Relaxed structures: TaMoN

In TaMoN, one Ta atom in 8 was replaced by La, Lu or Re. All runs used one cell of 24 atoms, in which the atoms and the lattice relaxed.

La substituting for Ta in TaMoN (P4/nmm), 1 in 8, relaxed in r2SCAN:
{"group": "I4mm", "cell": {"a": 6.27, "c": 15.701}, "sites": [["La", "2a", 0, 0, 0.0771], ["Mo", "2a", 0, 0, 0.2989], ["Mo", "2a", 0, 0, 0.7939], ["Mo", "4b", 0, 0.5, 0.2986], ["Mo", "8c", 0.2471, 0.2471, 0.7049], ["N", "2a", 0, 0, 0.4374], ["N", "2a", 0, 0, 0.925], ["N", "4b", 0, 0.5, 0.4382], ["N", "8c", 0.2311, 0.2311, 0.5621], ["Ta", "2a", 0, 0, 0.5868], ["Ta", "4b", 0, 0.5, 0.0857], ["Ta", "8c", 0.2454, 0.2454, 0.417]]}

La substituting for Ta in TaMoN (P4/nmm), 1 in 8, relaxed in PBEsol:
{"group": "I4mm", "cell": {"a": 6.243, "c": 15.55}, "sites": [["La", "2a", 0, 0, 0.0776], ["Mo", "2a", 0, 0, 0.299], ["Mo", "2a", 0, 0, 0.7937], ["Mo", "4b", 0, 0.5, 0.2983], ["Mo", "8c", 0.2474, 0.2474, 0.7047], ["N", "2a", 0, 0, 0.4373], ["N", "2a", 0, 0, 0.925], ["N", "4b", 0, 0.5, 0.4373], ["N", "8c", 0.2319, 0.2319, 0.5627], ["Ta", "2a", 0, 0, 0.5863], ["Ta", "4b", 0, 0.5, 0.0837], ["Ta", "8c", 0.247, 0.247, 0.4183]]}

La substituting for Ta in TaMoN (P4/nmm), 1 in 8, relaxed in r2SCAN+SOC:
{"group": "I4mm", "cell": {"a": 6.269, "c": 15.702}, "sites": [["La", "2a", 0, 0, 0.0769], ["Mo", "2a", 0, 0, 0.2989], ["Mo", "2a", 0, 0, 0.794], ["Mo", "4b", 0, 0.5, 0.2986], ["Mo", "8c", 0.2472, 0.2472, 0.7049], ["N", "2a", 0, 0, 0.4375], ["N", "2a", 0, 0, 0.9249], ["N", "4b", 0, 0.5, 0.4383], ["N", "8c", 0.231, 0.231, 0.562], ["Ta", "2a", 0, 0, 0.5869], ["Ta", "4b", 0, 0.5, 0.0859], ["Ta", "8c", 0.2451, 0.2451, 0.417]]}

La substituting for Ta in TaMoN (P4/nmm), 1 in 8, relaxed in HSE06:
{"group": "I4mm", "cell": {"a": 6.245, "c": 15.624}, "sites": [["La", "2a", 0, 0, 0.0767], ["Mo", "2a", 0, 0, 0.2987], ["Mo", "2a", 0, 0, 0.7936], ["Mo", "4b", 0, 0.5, 0.2983], ["Mo", "8c", 0.2472, 0.2472, 0.7051], ["N", "2a", 0, 0, 0.4372], ["N", "2a", 0, 0, 0.9245], ["N", "4b", 0, 0.5, 0.4377], ["N", "8c", 0.2314, 0.2314, 0.5625], ["Ta", "2a", 0, 0, 0.5868], ["Ta", "4b", 0, 0.5, 0.0857], ["Ta", "8c", 0.2454, 0.2454, 0.4171]]}

La substituting for Ta in TaMoN (P4/nmm), 1 in 8, relaxed in HISS:
{"group": "I4mm", "cell": {"a": 6.227, "c": 15.6}, "sites": [["La", "2a", 0, 0, 0.0767], ["Mo", "2a", 0, 0, 0.2989], ["Mo", "2a", 0, 0, 0.7936], ["Mo", "4b", 0, 0.5, 0.2984], ["Mo", "8c", 0.2471, 0.2471, 0.7052], ["N", "2a", 0, 0, 0.4374], ["N", "2a", 0, 0, 0.9247], ["N", "4b", 0, 0.5, 0.4382], ["N", "8c", 0.2311, 0.2311, 0.562], ["Ta", "2a", 0, 0, 0.5868], ["Ta", "4b", 0, 0.5, 0.0864], ["Ta", "8c", 0.2452, 0.2452, 0.4167]]}

Lu substituting for Ta in TaMoN (P4/nmm), 1 in 8, relaxed in r2SCAN:
{"group": "I4mm", "cell": {"a": 6.2, "c": 15.623}, "sites": [["Lu", "2a", 0, 0, 0.0767], ["Mo", "2a", 0, 0, 0.2972], ["Mo", "2a", 0, 0, 0.7962], ["Mo", "4b", 0, 0.5, 0.2984], ["Mo", "8c", 0.2482, 0.2482, 0.7037], ["N", "2a", 0, 0, 0.4372], ["N", "2a", 0, 0, 0.932], ["N", "4b", 0, 0.5, 0.4386], ["N", "8c", 0.2412, 0.2412, 0.5617], ["Ta", "2a", 0, 0, 0.5842], ["Ta", "4b", 0, 0.5, 0.0854], ["Ta", "8c", 0.2484, 0.2484, 0.4175]]}

Lu substituting for Ta in TaMoN (P4/nmm), 1 in 8, relaxed in PBEsol:
{"group": "I4mm", "cell": {"a": 6.176, "c": 15.482}, "sites": [["Lu", "2a", 0, 0, 0.0765], ["Mo", "2a", 0, 0, 0.2972], ["Mo", "2a", 0, 0, 0.796], ["Mo", "4b", 0, 0.5, 0.2982], ["Mo", "8c", 0.2483, 0.2483, 0.7036], ["N", "2a", 0, 0, 0.4368], ["N", "2a", 0, 0, 0.9315], ["N", "4b", 0, 0.5, 0.4378], ["N", "8c", 0.2419, 0.2419, 0.5625], ["Ta", "2a", 0, 0, 0.5833], ["Ta", "4b", 0, 0.5, 0.0838], ["Ta", "8c", 0.2492, 0.2492, 0.4187]]}

Lu substituting for Ta in TaMoN (P4/nmm), 1 in 8, relaxed in r2SCAN+SOC:
{"group": "I4mm", "cell": {"a": 6.198, "c": 15.625}, "sites": [["Lu", "2a", 0, 0, 0.0767], ["Mo", "2a", 0, 0, 0.2973], ["Mo", "2a", 0, 0, 0.7963], ["Mo", "4b", 0, 0.5, 0.2985], ["Mo", "8c", 0.2482, 0.2482, 0.7036], ["N", "2a", 0, 0, 0.4373], ["N", "2a", 0, 0, 0.9321], ["N", "4b", 0, 0.5, 0.4387], ["N", "8c", 0.2412, 0.2412, 0.5616], ["Ta", "2a", 0, 0, 0.5842], ["Ta", "4b", 0, 0.5, 0.0855], ["Ta", "8c", 0.2482, 0.2482, 0.4175]]}

Lu substituting for Ta in TaMoN (P4/nmm), 1 in 8, relaxed in HSE06:
{"group": "I4mm", "cell": {"a": 6.181, "c": 15.544}, "sites": [["Lu", "2a", 0, 0, 0.0766], ["Mo", "2a", 0, 0, 0.2971], ["Mo", "2a", 0, 0, 0.7958], ["Mo", "4b", 0, 0.5, 0.2982], ["Mo", "8c", 0.2481, 0.2481, 0.7039], ["N", "2a", 0, 0, 0.437], ["N", "2a", 0, 0, 0.9313], ["N", "4b", 0, 0.5, 0.4382], ["N", "8c", 0.2408, 0.2408, 0.562], ["Ta", "2a", 0, 0, 0.5843], ["Ta", "4b", 0, 0.5, 0.0854], ["Ta", "8c", 0.2482, 0.2482, 0.4177]]}

Lu substituting for Ta in TaMoN (P4/nmm), 1 in 8, relaxed in HISS:
{"group": "I4mm", "cell": {"a": 6.162, "c": 15.516}, "sites": [["Lu", "2a", 0, 0, 0.0769], ["Mo", "2a", 0, 0, 0.2972], ["Mo", "2a", 0, 0, 0.7957], ["Mo", "4b", 0, 0.5, 0.2983], ["Mo", "8c", 0.2481, 0.2481, 0.7039], ["N", "2a", 0, 0, 0.4374], ["N", "2a", 0, 0, 0.9316], ["N", "4b", 0, 0.5, 0.4387], ["N", "8c", 0.2405, 0.2405, 0.5615], ["Ta", "2a", 0, 0, 0.5845], ["Ta", "4b", 0, 0.5, 0.086], ["Ta", "8c", 0.2479, 0.2479, 0.4172]]}

Re substituting for Ta in TaMoN (P4/nmm), 1 in 8, relaxed in r2SCAN:
{"group": "I4mm", "cell": {"a": 6.139, "c": 15.616}, "sites": [["Mo", "2a", 0, 0, 0.2999], ["Mo", "2a", 0, 0, 0.8001], ["Mo", "4b", 0, 0.5, 0.2985], ["Mo", "8c", 0.2483, 0.2483, 0.1996], ["N", "2a", 0, 0, 0.4395], ["N", "2a", 0, 0, 0.9413], ["N", "4b", 0, 0.5, 0.4382], ["N", "8c", 0.2493, 0.2493, 0.0619], ["Re", "2a", 0, 0, 0.0826], ["Ta", "2a", 0, 0, 0.5852], ["Ta", "4b", 0, 0.5, 0.082], ["Ta", "8c", 0.2499, 0.2499, 0.917]]}

Re substituting for Ta in TaMoN (P4/nmm), 1 in 8, relaxed in PBEsol:
{"group": "I4mm", "cell": {"a": 6.116, "c": 15.483}, "sites": [["Mo", "2a", 0, 0, 0.3], ["Mo", "2a", 0, 0, 0.8], ["Mo", "4b", 0, 0.5, 0.2985], ["Mo", "8c", 0.2483, 0.2483, 0.1997], ["N", "2a", 0, 0, 0.4386], ["N", "2a", 0, 0, 0.9407], ["N", "4b", 0, 0.5, 0.4373], ["N", "8c", 0.2478, 0.2478, 0.0627], ["Re", "2a", 0, 0, 0.082], ["Ta", "2a", 0, 0, 0.5832], ["Ta", "4b", 0, 0.5, 0.0807], ["Ta", "8c", 0.2495, 0.2495, 0.9183]]}

Re substituting for Ta in TaMoN (P4/nmm), 1 in 8, relaxed in r2SCAN+SOC:
{"group": "I4mm", "cell": {"a": 6.138, "c": 15.621}, "sites": [["Mo", "2a", 0, 0, 0.2999], ["Mo", "2a", 0, 0, 0.8001], ["Mo", "4b", 0, 0.5, 0.2986], ["Mo", "8c", 0.2484, 0.2484, 0.1996], ["N", "2a", 0, 0, 0.4396], ["N", "2a", 0, 0, 0.9415], ["N", "4b", 0, 0.5, 0.4383], ["N", "8c", 0.2494, 0.2494, 0.0617], ["Re", "2a", 0, 0, 0.0826], ["Ta", "2a", 0, 0, 0.5852], ["Ta", "4b", 0, 0.5, 0.082], ["Ta", "8c", 0.2499, 0.2499, 0.917]]}

Re substituting for Ta in TaMoN (P4/nmm), 1 in 8, relaxed in HSE06:
{"group": "I4mm", "cell": {"a": 6.118, "c": 15.519}, "sites": [["Mo", "2a", 0, 0, 0.2994], ["Mo", "2a", 0, 0, 0.8002], ["Mo", "4b", 0, 0.5, 0.2981], ["Mo", "8c", 0.2484, 0.2484, 0.1998], ["N", "2a", 0, 0, 0.4391], ["N", "2a", 0, 0, 0.9413], ["N", "4b", 0, 0.5, 0.4377], ["N", "8c", 0.2492, 0.2492, 0.0623], ["Re", "2a", 0, 0, 0.0826], ["Ta", "2a", 0, 0, 0.5851], ["Ta", "4b", 0, 0.5, 0.0817], ["Ta", "8c", 0.25, 0.25, 0.9172]]}

Re substituting for Ta in TaMoN (P4/nmm), 1 in 8, relaxed in HISS:
{"group": "I4mm", "cell": {"a": 6.101, "c": 15.484}, "sites": [["Mo", "2a", 0, 0, 0.2993], ["Mo", "2a", 0, 0, 0.8001], ["Mo", "4b", 0, 0.5, 0.2981], ["Mo", "8c", 0.2484, 0.2484, 0.1997], ["N", "2a", 0, 0, 0.4397], ["N", "2a", 0, 0, 0.9417], ["N", "4b", 0, 0.5, 0.4383], ["N", "8c", 0.2497, 0.2497, 0.5619], ["Re", "2a", 0, 0, 0.0827], ["Ta", "2a", 0, 0, 0.5861], ["Ta", "4b", 0, 0.5, 0.0822], ["Ta", "8c", 0.2498, 0.2498, 0.4167]]}
